Relaxed structures: Pd3Pt3Ge8

The Pt and Pd atoms of Pd3Pt3Ge8 were arranged in different patterns on the sites that they share. All patterns used one cell of 14 atoms with 6 of these sites, and the atoms and the lattice relaxed.

Pd3Pt3Ge8 (P2/m), P2/m order with 100% unlike pairs, relaxed in r2SCAN (VASP):
{"group": "P2/m", "cell": {"a": 6.852, "b": 3.975, "c": 9.292, "beta": 104.3}, "sites": [["Ge", "2m", 0.1964, 0, 0.5884], ["Ge", "2m", 0.3815, 0, 0.1423], ["Ge", "2n", 0.1176, 0.5, 0.86], ["Ge", "2n", 0.3035, 0.5, 0.41], ["Pd", "1e", 0.5, 0.5, 0], ["Pd", "2m", 0.1021, 0, 0.3016], ["Pt", "1a", 0, 0, 0], ["Pt", "2n", 0.3998, 0.5, 0.7012]]}

Pd3Pt3Ge8 (P2/m), P2/m order with 100% unlike pairs, relaxed in PBEsol (VASP):
{"group": "P2/m", "cell": {"a": 6.839, "b": 3.96, "c": 9.23, "beta": 104.36}, "sites": [["Ge", "2m", 0.1962, 0, 0.5894], ["Ge", "2m", 0.3811, 0, 0.142], ["Ge", "2n", 0.118, 0.5, 0.8594], ["Ge", "2n", 0.3029, 0.5, 0.4083], ["Pd", "1e", 0.5, 0.5, 0], ["Pd", "2m", 0.1013, 0, 0.3007], ["Pt", "1a", 0, 0, 0], ["Pt", "2n", 0.3998, 0.5, 0.7016]]}

Pd3Pt3Ge8 (Pm), Pm order with 75% unlike pairs, relaxed in PBEsol (VASP):
{"group": "Pm", "cell": {"a": 6.865, "b": 3.967, "c": 9.203, "beta": 104.52}, "sites": [["Ge", "1a", 0.196, 0, 0.5944], ["Ge", "1a", 0.3808, 0, 0.1432], ["Ge", "1a", 0.6169, 0, 0.8541], ["Ge", "1a", 0.8007, 0, 0.4078], ["Ge", "1b", 0.1181, 0.5, 0.8559], ["Ge", "1b", 0.3043, 0.5, 0.4082], ["Ge", "1b", 0.697, 0.5, 0.5921], ["Ge", "1b", 0.882, 0.5, 0.1455], ["Pd", "1a", 0.0004, 0, 0.0018], ["Pd", "1b", 0.5005, 0.5, 0.0022], ["Pd", "1b", 0.5998, 0.5, 0.3004], ["Pt", "1a", 0.1009, 0, 0.3023], ["Pt", "1a", 0.8993, 0, 0.7021], ["Pt", "1b", 0.399, 0.5, 0.7009]]}

Pd3Pt3Ge8 (Pm), Pm order with 50% unlike pairs, relaxed in r2SCAN (VASP):
{"group": "Pm", "cell": {"a": 6.896, "b": 3.953, "c": 9.298, "beta": 104.33}, "sites": [["Ge", "1a", 0.1954, 0, 0.5914], ["Ge", "1a", 0.3769, 0, 0.1393], ["Ge", "1a", 0.62, 0, 0.8552], ["Ge", "1a", 0.8045, 0, 0.4122], ["Ge", "1b", 0.1185, 0.5, 0.8563], ["Ge", "1b", 0.3056, 0.5, 0.4128], ["Ge", "1b", 0.6935, 0.5, 0.5903], ["Ge", "1b", 0.8791, 0.5, 0.1369], ["Pd", "1a", 0.1022, 0, 0.3044], ["Pd", "1b", 0.5008, 0.5, 0.0033], ["Pd", "1b", 0.5995, 0.5, 0.3012], ["Pt", "1a", 0.0014, 0, 0.003], ["Pt", "1a", 0.8978, 0, 0.7005], ["Pt", "1b", 0.4005, 0.5, 0.7039]]}

Pd3Pt3Ge8 (Pm), Pm order with 50% unlike pairs, relaxed in PBEsol (VASP):
{"group": "Pm", "cell": {"a": 6.867, "b": 3.948, "c": 9.232, "beta": 104.39}, "sites": [["Ge", "1a", 0.1959, 0, 0.5919], ["Ge", "1a", 0.3788, 0, 0.1403], ["Ge", "1a", 0.6193, 0, 0.8565], ["Ge", "1a", 0.8031, 0, 0.41], ["Ge", "1b", 0.1189, 0.5, 0.8573], ["Ge", "1b", 0.3042, 0.5, 0.4107], ["Ge", "1b", 0.6942, 0.5, 0.5908], ["Ge", "1b", 0.8798, 0.5, 0.1388], ["Pd", "1a", 0.1015, 0, 0.3034], ["Pd", "1b", 0.5012, 0.5, 0.003], ["Pd", "1b", 0.599, 0.5, 0.3002], ["Pt", "1a", 0.0014, 0, 0.0029], ["Pt", "1a", 0.8981, 0, 0.7008], ["Pt", "1b", 0.4005, 0.5, 0.704]]}

Pd3Pt3Ge8 (P2/m), P2/m order with 0% unlike pairs, relaxed in r2SCAN (VASP):
{"group": "P2/m", "cell": {"a": 6.911, "b": 3.945, "c": 9.295, "beta": 104.35}, "sites": [["Ge", "2m", 0.1232, 0, 0.8586], ["Ge", "2m", 0.3044, 0, 0.4091], ["Ge", "2n", 0.193, 0.5, 0.5879], ["Ge", "2n", 0.3793, 0.5, 0.1403], ["Pd", "1b", 0, 0.5, 0], ["Pd", "2n", 0.0989, 0.5, 0.2984], ["Pt", "1d", 0.5, 0, 0], ["Pt", "2m", 0.3977, 0, 0.6977]]}

Pd3Pt3Ge8 (P2/m), P2/m order with 0% unlike pairs, relaxed in PBEsol (VASP):
{"group": "P2/m", "cell": {"a": 6.878, "b": 3.942, "c": 9.231, "beta": 104.44}, "sites": [["Ge", "2m", 0.121, 0, 0.8585], ["Ge", "2m", 0.3031, 0, 0.4074], ["Ge", "2n", 0.1934, 0.5, 0.5888], ["Ge", "2n", 0.3795, 0.5, 0.1408], ["Pd", "1b", 0, 0.5, 0], ["Pd", "2n", 0.0988, 0.5, 0.2978], ["Pt", "1d", 0.5, 0, 0], ["Pt", "2m", 0.3976, 0, 0.6982]]}
